Relaxed structures: MgZn5O6

Hydrostatic pressure was applied to MgZn5O6. The atoms and the lattice relaxed at each pressure.

MgZn5O6 (R3), relaxed in PBE (Quantum ESPRESSO):
{"group": "R3", "cell": {"a": 5.684, "c": 15.825}, "sites": [["Mg", "3a", 0, 0, 0.6661], ["O", "3a", 0, 0, 0.1266], ["O", "3a", 0, 0, 0.4608], ["O", "3a", 0, 0, 0.7919], ["O", "9b", 0.0018, 0.335, 0.2938], ["Zn", "3a", 0, 0, 0.3333], ["Zn", "3a", 0, 0, 0.9994], ["Zn", "9b", 0.0011, 0.3358, 0.5004]]}

MgZn5O6 (R3), at 2 GPa, relaxed in PBE (Quantum ESPRESSO):
{"group": "R3", "cell": {"a": 5.656, "c": 15.741}, "sites": [["Mg", "3a", 0, 0, 0.3339], ["O", "3a", 0, 0, 0.2082], ["O", "3a", 0, 0, 0.5392], ["O", "3a", 0, 0, 0.8734], ["O", "9b", 0.0002, 0.3316, 0.3728], ["Zn", "3a", 0, 0, 0.0006], ["Zn", "3a", 0, 0, 0.6667], ["Zn", "9b", 0.0025, 0.3345, 0.833]]}

MgZn5O6 (R3), at 4 GPa, relaxed in PBE (Quantum ESPRESSO):
{"group": "R3", "cell": {"a": 5.63, "c": 15.662}, "sites": [["Mg", "3a", 0, 0, 0.666], ["O", "3a", 0, 0, 0.1267], ["O", "3a", 0, 0, 0.4609], ["O", "3a", 0, 0, 0.7917], ["O", "9b", 0.002, 0.3352, 0.2939], ["Zn", "3a", 0, 0, 0.3333], ["Zn", "3a", 0, 0, 0.9994], ["Zn", "9b", 0.0012, 0.3359, 0.5003]]}

MgZn5O6 (R3), at 6 GPa, relaxed in PBE (Quantum ESPRESSO):
{"group": "R3", "cell": {"a": 5.608, "c": 15.594}, "sites": [["Mg", "3a", 0, 0, 0.6659], ["O", "3a", 0, 0, 0.1267], ["O", "3a", 0, 0, 0.4609], ["O", "3a", 0, 0, 0.7917], ["O", "9b", 0.0021, 0.3353, 0.2939], ["Zn", "3a", 0, 0, 0.3333], ["Zn", "3a", 0, 0, 0.9994], ["Zn", "9b", 0.0013, 0.336, 0.5003]]}
